Relaxed structures: SrYZn2Ga2

In SrYZn2Ga2, every Y atom was replaced by Sc, Gd or Tb. Each began in the structure of SrYZn2Ga2, and the atoms and the lattice relaxed within its symmetry.

SrYZn2Ga2 (P-3m1), relaxed in PBEsol:
{"group": "P-3m1", "cell": {"a": 4.436, "c": 7.628}, "sites": [["Ga", "2d", "1/3", "2/3", 0.7053], ["Sr", "1a", 0, 0, 0], ["Y", "1b", 0, 0, 0.5], ["Zn", "2d", "1/3", "2/3", 0.2981]]}

SrYZn2Ga2 (P-3m1), relaxed in HISS:
{"group": "P-3m1", "cell": {"a": 4.491, "c": 7.771}, "sites": [["Ga", "2d", "1/3", "2/3", 0.7036], ["Sr", "1a", 0, 0, 0], ["Y", "1b", 0, 0, 0.5], ["Zn", "2d", "1/3", "2/3", 0.3]]}

SrYZn2Ga2 (P-3m1), relaxed in HSE06:
{"group": "P-3m1", "cell": {"a": 4.509, "c": 7.776}, "sites": [["Ga", "2d", "1/3", "2/3", 0.7037], ["Sr", "1a", 0, 0, 0], ["Y", "1b", 0, 0, 0.5], ["Zn", "2d", "1/3", "2/3", 0.2996]]}

SrScZn2Ga2 (P-3m1), relaxed in HISS:
{"group": "P-3m1", "cell": {"a": 4.393, "c": 7.586}, "sites": [["Ga", "2d", "1/3", "2/3", 0.6959], ["Sc", "1b", 0, 0, 0.5], ["Sr", "1a", 0, 0, 0], ["Zn", "2d", "1/3", "2/3", 0.3126]]}

SrGdZn2Ga2 (P-3m1), spin-polarized, relaxed in r2SCAN:
{"group": "P-3m1", "cell": {"a": 4.488, "c": 7.766}, "sites": [["Ga", "2d", "1/3", "2/3", 0.7062], ["Gd", "1b", 0, 0, 0.5], ["Sr", "1a", 0, 0, 0], ["Zn", "2d", "1/3", "2/3", 0.2972]]}

SrGdZn2Ga2 (P-3m1), spin-polarized, relaxed in HISS:
{"group": "P-3m1", "cell": {"a": 4.523, "c": 7.757}, "sites": [["Ga", "2d", "1/3", "2/3", 0.7034], ["Gd", "1b", 0, 0, 0.5], ["Sr", "1a", 0, 0, 0], ["Zn", "2d", "1/3", "2/3", 0.2988]]}

SrTbZn2Ga2 (P-3m1), spin-polarized, relaxed in HISS:
{"group": "P-3m1", "cell": {"a": 4.511, "c": 7.732}, "sites": [["Ga", "2d", "1/3", "2/3", 0.7019], ["Sr", "1a", 0, 0, 0], ["Tb", "1b", 0, 0, 0.5], ["Zn", "2d", "1/3", "2/3", 0.3]]}

SrTbZn2Ga2 (P-3m1), spin-polarized, relaxed in HSE06:
{"group": "P-3m1", "cell": {"a": 4.528, "c": 7.746}, "sites": [["Ga", "2d", "1/3", "2/3", 0.703], ["Sr", "1a", 0, 0, 0], ["Tb", "1b", 0, 0, 0.5], ["Zn", "2d", "1/3", "2/3", 0.3003]]}

SrScZn2Ga2 (P-3m1), held on the lattice of SrYZn2Ga2, relaxed in PBEsol:
{"group": "P-3m1", "cell": {"a": 4.436, "c": 7.628}, "sites": [["Ga", "2d", "1/3", "2/3", 0.6932], ["Sc", "1b", 0, 0, 0.5], ["Sr", "1a", 0, 0, 0], ["Zn", "2d", "1/3", "2/3", 0.3152]]}

SrScZn2Ga2 (P-3m1), held on the lattice of SrYZn2Ga2, relaxed in HISS:
{"group": "P-3m1", "cell": {"a": 4.491, "c": 7.771}, "sites": [["Ga", "2d", "1/3", "2/3", 0.6928], ["Sc", "1b", 0, 0, 0.5], ["Sr", "1a", 0, 0, 0], ["Zn", "2d", "1/3", "2/3", 0.3163]]}
